Computed properties of Ta2MoN3 (P-62m)

This crystal was derived from Ta2NbN3 (P-62m; itself made from TaN by substitution) by replacing Nb by Mo.

Method
We optimised the atoms and lattice with plane-wave PBE in VASP, keeping the symmetry. For comparison we relaxed it with the machine-learned potential MACE-MPA-0.

Computing times, on virtual CPUs of a shared server
Method | k-points | One run
PBE (VASP) | 8×8×12 | 2.8 min on 1 CPU
MACE-MPA-0 | n/a | under 1 s on 1 CPU
One run is the wall time to compute the 6-atom cell from scratch, at fixed geometry with those k-points, plus any analysis of its bands, orbitals and charges, which differs between methods.

The plasma energy is the unscreened one, from the bands' slopes on the Fermi surface, which was sampled on a fine grid of its own, and not on the k-mesh. It is not the plasmon's energy, which is shifted by transitions between bands. Among metals that have been measured, Drude fits to optical data mostly come within 10% of such values for simple and noble metals. They are up to about 40% lower for transition metals and their compounds, and lower still for strongly correlated ones. The mean over directions is a root mean square. Spin-orbit coupling can matter with Ta: in tests on metals with 5d elements, it lowered the plasma energy by 5% typically and 17% at most. Bulk Ta2MoN3 was computed with parallel spins. At its relaxed geometry under PBE, the lower of two antiparallel starts ends within 15 meV per magnetic atom, so the true order is left open.

Structure
data_Ta2MoN3
_symmetry_space_group_name_H-M 'P-62m'
_symmetry_Int_Tables_number 189
_cell_length_a 5.197
_cell_length_b 5.197
_cell_length_c 2.911
_cell_angle_alpha 90
_cell_angle_beta 90
_cell_angle_gamma 120
loop_
_atom_site_label
_atom_site_fract_x
_atom_site_fract_y
_atom_site_fract_z
N1 0 0.3888 0
Mo1 0 0 0
Ta1 0.3333 0.6667 0.5

Properties
Property | PBE | MACE-MPA-0
Formation energy (eV/atom) | −0.903 | −0.776
Spin moment per atom (μB) | 0.06 | n/a
Volume per atom (Å³) | 11.35 | 10.99
Drude plasma energy (mean over directions), in eV | 4.22 | n/a

It has no band gap in PBE, and the states at the Fermi level are mainly Mo d and Ta d.

Stability
At 0 K, MACE-MPA-0 finds it unstable against strain.